Relaxed structures: CaMgZn4As4

One point defect at a time was put into CaMgZn4As4: As-on-Zn antisite (4-fold site); As interstitial; Cu interstitial. The perfect cell has 30 atoms. Its lattice was held, and the atoms relaxed.

CaMgZn4As4 (P-1), relaxed in PBEsol:
{"group": "P-1", "cell": {"a": 4.085, "b": 6.799, "c": 7.04, "alpha": 90.38, "beta": 90.0, "gamma": 90.0}, "sites": [["As", "2i", 0.0005, 0.2381, 0.6551], ["As", "2i", 0.4998, 0.259, 0.1725], ["Ca", "1a", 0, 0, 0], ["Mg", "1f", 0.5, 0, 0.5], ["Zn", "2i", 0.0003, 0.6161, 0.6681], ["Zn", "2i", 0.4995, 0.6394, 0.1687]]}

A neutral As-on-Zn antisite (4-fold site) in CaMgZn4As4 (P-1), 30-atom cell, relaxed in PBEsol:
30
Lattice="6.7989 -4.085 -0.0001 0.046 4.085 -7.0403 6.7529 4.085 7.0402" pbc="T T T"
Ca 6.843 -0.004 -7.017
As 4.687 2.028 -5.917
Zn 2.623 4.067 -4.705
As 5.24 -0.088 -4.534
Mg 6.84 2.036 -3.479
As 8.421 0.002 -2.422
As 8.407 4.101 -2.4
Zn 4.129 0.054 -2.32
Zn 4.156 4.09 -2.302
As 5.146 -2.011 -1.439
Zn 9.249 2.048 -1.186
Zn 2.413 2.061 -1.16
As 5.035 2.051 -1.223
As 5.049 6.142 -1.241
Ca 6.82 0.016 -0.002
Ca 6.764 4.091 0.017
As 8.515 -2.046 1.24
Zn 4.28 2.046 1.159
Zn 11.122 2.027 1.16
As 8.551 2.051 1.221
As 8.482 6.121 1.235
Zn 9.332 0.001 2.352
As 5.112 4.061 2.412
Zn 9.373 4.098 2.352
As 5.192 0.068 2.474
Mg 6.866 6.03 3.433
Mg 6.821 2.105 3.533
Zn 10.908 -0.019 4.681
As 8.379 4.07 4.661
Zn 9.235 2.023 5.892

A neutral As interstitial in CaMgZn4As4 (P-1), 30-atom cell, spin-polarized, relaxed in PBEsol:
{"group": "P-1", "cell": {"a": 7.932, "b": 8.14, "c": 10.576, "alpha": 67.77, "beta": 69.61, "gamma": 75.31}, "sites": [["As", "1g", 0, 0.5, 0.5], ["As", "2i", 0.127, 0.0269, 0.6477], ["As", "2i", 0.155, 0.5181, 0.671], ["As", "2i", 0.2257, 0.2914, 0.0359], ["As", "2i", 0.2262, 0.8071, 0.027], ["As", "2i", 0.4222, 0.3793, 0.3108], ["As", "2i", 0.4292, 0.8897, 0.3026], ["Ca", "1e", 0.5, 0.5, 0], ["Ca", "2i", 0.1362, 0.1878, 0.3467], ["Mg", "1d", 0.5, 0, 0], ["Mg", "2i", 0.1866, 0.7284, 0.2988], ["Zn", "2i", 0.0258, 0.07, 0.0943], ["Zn", "2i", 0.0355, 0.5708, 0.0858], ["Zn", "2i", 0.3123, 0.2666, 0.5767], ["Zn", "2i", 0.3193, 0.7707, 0.5695], ["Zn", "2i", 0.3795, 0.8746, 0.7684], ["Zn", "2i", 0.4014, 0.3676, 0.7819]]}

A neutral Cu interstitial in CaMgZn4As4 (P-1), 30-atom cell, relaxed in PBEsol:
31
Lattice="6.7989 -4.085 -0.0001 0.046 4.085 -7.0403 6.7529 4.085 7.0402" pbc="T T T"
Ca 6.881 0.06 -6.81
Zn 4.447 2.007 -5.748
Zn 2.64 4.073 -4.595
As 5.234 0.008 -4.452
Mg 0.091 2.035 -3.446
Mg 6.842 2.042 -3.382
As 8.451 4.14 -2.377
As 8.483 -0.018 -2.319
Zn 4.213 -0.003 -2.195
Zn 4.25 4.09 -2.213
Zn 9.184 2.077 -1.187
As 5.205 -2.048 -1.135
As 5.07 2.033 -1.104
As 5.075 6.131 -1.084
Zn 2.462 2.035 -1.041
Ca 6.841 0.008 0.104
Ca 6.791 4.021 0.151
As 8.687 2.058 1.217
Zn 4.317 2.035 1.277
Zn 11.28 2.053 1.306
As 8.573 6.098 1.335
As 8.561 -2.027 1.363
Zn 9.421 0.025 2.411
As 5.144 -0.049 2.518
Zn 9.423 4.072 2.467
As 5.165 4.096 2.563
Mg 6.754 2.009 3.009
As 8.401 4.094 4.72
Zn 10.996 -0.009 4.839
Cu 7.318 2.079 5.402
Zn 9.546 2.052 6.099
